Crystal record: In2ScAlO4 (P-6m2)

In2ScAlO4 was modelled from CuGaO2 (P63/mmc) by replacing Ga by Sc, then making a 2 + 2 superlattice of Sc and Al (0001) planes, then replacing Cu by In.

How was it computed?
PBEsol: plane-wave DFT (VASP), gave the structure
MACE-MPA-0: machine-learned potential, relaxed for itself

Computing times, on virtual CPUs of a shared server
Method | k-points | One run
PBEsol (VASP) | 9×9×1 | 5.9 min on 1 CPU
MACE-MPA-0 | n/a | under 1 s on 1 CPU
One run is the wall time to compute the 16-atom cell from scratch, at fixed geometry with those k-points, plus any analysis of its bands, orbitals and charges, which differs between methods.

What does the calculation predict?
Property | Method and value
Formation energy (eV/atom) | PBEsol gives −2.352, MACE-MPA-0 gives −2.365
Volume per atom (Å³) | PBEsol gives 12.99, MACE-MPA-0 gives 13.63
Bulk modulus (GPa) | MACE-MPA-0 gives 122

It has no band gap in PBEsol.

What is known of its stability?
At 0 K, MACE-MPA-0 finds no imaginary vibration in a supercell of 64 atoms.

Where are the atoms?
Hexagonal, P-6m2 (No. 187), with a = 3.025 Å, c = 26.212 Å
O 2i (2/3, 1/3, 0.0864), 2i (2/3, 1/3, 0.4142), 2h (1/3, 2/3, 0.3293), 2h (1/3, 2/3, 0.1573)
In 2h (1/3, 2/3, 0.2438), 1e (2/3, 1/3, 0), 1f (2/3, 1/3, 1/2)
Al 2g (0, 0, 0.1218)
Sc 2g (0, 0, 0.3718)

Sc has 6 O at 2.07 Å; Al has 6 O at 1.98 Å.